Ti2FePdSb2 (I-42d)

This crystal was built from Ti2FePtSb2 (I-42d) by replacing Pt by Pd.

How was it computed?
HSE06: hybrid DFT (VASP), gave the structure
G0W0@HSE06: many-body GW (VASP), at the HSE06 geometry
r2SCAN: meta-GGA DFT (VASP), relaxed for itself

Computing times, on virtual CPUs of a shared AMD EPYC server
Method | k-points | One run
HSE06 (VASP) | 3×3×3 | 26 min on 16 CPUs
r2SCAN (VASP) | 6×6×6 | 3.4 min on 8 CPUs
G0W0@HSE06 (VASP) | 3×3×3 | 6.1 h on 16 CPUs
evGW0@r2SCAN (VASP) | 3×3×3 | 83 min on 16 CPUs
One run is the wall time to compute the 12-atom cell from scratch, at fixed geometry with those k-points, plus any analysis of its bands, orbitals and charges, which differs between methods. Semilocal runs correct the energies, forces and stresses of HSE06 (VASP) for a coarse k-mesh, and a single run's time leaves them out.

The G0W0@HSE06 k-mesh misses a band edge, which was reached by a step of 0.13 eV along the r2SCAN bands. The properties listed below are for a state with no moment on Fe. Spin-orbit coupling is left out of the properties listed below, though the crystal holds Sb. The HSE06 k-mesh is coarse, which can put its gap about 0.05 eV off.

What does the calculation predict?
Band gap (eV): HSE06 gives 1.14, G0W0@HSE06 gives 0.92, r2SCAN gives 0.84
Formation energy (eV/atom): HSE06 gives −0.514, r2SCAN gives −0.592
Volume per atom (Å³): HSE06 gives 17.81, r2SCAN gives 18.21
Harmonic-mean electron mass (m_e): r2SCAN gives 1.526
Harmonic-mean hole mass (m_e): r2SCAN gives 0.70

In HSE06 the gap is indirect. The self-consistent evGW0@r2SCAN in the program VASP gives a band gap of 0.87 eV.

What is known of its stability?
At 0 K, the machine-learned potential MACE-MPA-0 finds no imaginary vibration at the zone centre.

Where are the atoms?
{"space_group": "I-42d (No. 122)", "abc_angstrom": [6.006, 6.006, 11.85], "angles": [90, 90, 90], "sites": [["Ti", "8d", 0.25, 0.269, 0.375], ["Fe", "4a", 0, 0, 0], ["Sb", "8d", 0.237, 0.25, 0.125], ["Pd", "4b", 0, 0, 0.5]]}